Relaxed structures: ZrTaC2

In ZrTaC2, every Zr atom was replaced by Ti or Hf. Each began in the structure of ZrTaC2, and the atoms and the lattice relaxed within its symmetry.

TiTaC2 (P4/mmm), held on the lattice of ZrTaC2, relaxed in LDA (Quantum ESPRESSO):
{"group": "P4/mmm", "cell": {"a": 3.2, "c": 4.502}, "sites": [["C", "1b", 0, 0, 0.5], ["C", "1c", 0.5, 0.5, 0], ["Ta", "1a", 0, 0, 0], ["Ti", "1d", 0.5, 0.5, 0.5]]}

TiTaC2 (P4/mmm), held on the lattice of ZrTaC2, relaxed in r2SCAN (our DFT code):
{"group": "P4/mmm", "cell": {"a": 3.242, "c": 4.558}, "sites": [["C", "1b", 0, 0, 0.5], ["C", "1c", 0.5, 0.5, 0], ["Ta", "1a", 0, 0, 0], ["Ti", "1d", 0.5, 0.5, 0.5]]}
